Relaxed structures: Y2Sc6SbAs7

In Y2Sc6SbAs7, every Y atom was replaced by La, Gd, Tb or Lu. Each began in the structure of Y2Sc6SbAs7, and the atoms and the lattice relaxed within its symmetry.

Y2Sc6SbAs7 (Imm2), relaxed in MS-B86bl (VASP):
{"group": "Imm2", "cell": {"a": 8.003, "b": 11.261, "c": 7.969}, "sites": [["As", "2a", 0, 0, 0.9892], ["As", "2b", 0, 0.5, 0.0087], ["As", "2b", 0, 0.5, 0.4918], ["As", "8e", 0.25, 0.2451, 0.7497], ["Sb", "2a", 0, 0, 0.5135], ["Sc", "4c", 0.2413, 0.5, 0.2561], ["Sc", "4d", 0, 0.2498, 0], ["Sc", "4d", 0, 0.2557, 0.4987], ["Y", "4c", 0.246, 0.5, 0.7444]]}

La2Sc6SbAs7 (Imm2), relaxed in PBEsol (VASP):
{"group": "Imm2", "cell": {"a": 8.04, "b": 11.273, "c": 8.003}, "sites": [["As", "2a", 0, 0, 0.9788], ["As", "2b", 0, 0.5, 0.0184], ["As", "2b", 0, 0.5, 0.4826], ["As", "8e", 0.2499, 0.2404, 0.7498], ["La", "4c", 0.2471, 0.5, 0.745], ["Sb", "2a", 0, 0, 0.5257], ["Sc", "4c", 0.2394, 0.5, 0.2565], ["Sc", "4d", 0, 0.2499, 0.0003], ["Sc", "4d", 0, 0.2559, 0.4959]]}

Lu2Sc6SbAs7 (Imm2), relaxed in PBEsol (VASP):
{"group": "Imm2", "cell": {"a": 7.824, "b": 11.026, "c": 7.81}, "sites": [["As", "2a", 0, 0, 0.5066], ["As", "2b", 0, 0.5, 0.0052], ["As", "2b", 0, 0.5, 0.4946], ["As", "8e", 0.2498, 0.247, 0.7503], ["Lu", "4c", 0.245, 0.5, 0.7561], ["Sb", "2a", 0, 0, 0.9909], ["Sc", "4c", 0.2421, 0.5, 0.2434], ["Sc", "4d", 0, 0.25, 0.5], ["Sc", "4d", 0, 0.2561, 0.0012]]}

Lu2Sc6SbAs7 (Imm2), relaxed in MS-B86bl (VASP):
{"group": "Imm2", "cell": {"a": 7.927, "b": 11.176, "c": 7.917}, "sites": [["As", "2a", 0, 0, 0.505], ["As", "2b", 0, 0.5, 0.0058], ["As", "2b", 0, 0.5, 0.4954], ["As", "8e", 0.2495, 0.2476, 0.7496], ["Lu", "4c", 0.2432, 0.5, 0.7573], ["Sb", "2a", 0, 0, 0.9945], ["Sc", "4c", 0.2437, 0.5, 0.2444], ["Sc", "4d", 0, 0.2501, 0.4984], ["Sc", "4d", 0, 0.2556, 0.0004]]}

La2Sc6SbAs7 (Imm2), held on the lattice of Y2Sc6SbAs7, relaxed in r2SCAN (VASP):
{"group": "Imm2", "cell": {"a": 7.976, "b": 11.226, "c": 7.952}, "sites": [["As", "2a", 0, 0, 0.5212], ["As", "2b", 0, 0.5, 0.0179], ["As", "2b", 0, 0.5, 0.4813], ["As", "8e", 0.25, 0.2404, 0.7502], ["La", "4c", 0.2468, 0.5, 0.7551], ["Sb", "2a", 0, 0, 0.9748], ["Sc", "4c", 0.24, 0.5, 0.2436], ["Sc", "4d", 0, 0.25, 0.4997], ["Sc", "4d", 0, 0.2557, 0.0036]]}

La2Sc6SbAs7 (Imm2), held on the lattice of Y2Sc6SbAs7, relaxed in PBEsol (VASP):
{"group": "Imm2", "cell": {"a": 7.882, "b": 11.093, "c": 7.855}, "sites": [["As", "2a", 0, 0, 0.9777], ["As", "2b", 0, 0.5, 0.0186], ["As", "2b", 0, 0.5, 0.4824], ["As", "8e", 0.2495, 0.2403, 0.7496], ["La", "4c", 0.2472, 0.5, 0.745], ["Sb", "2a", 0, 0, 0.5264], ["Sc", "4c", 0.2392, 0.5, 0.2567], ["Sc", "4d", 0, 0.25, 0.0003], ["Sc", "4d", 0, 0.256, 0.4962]]}
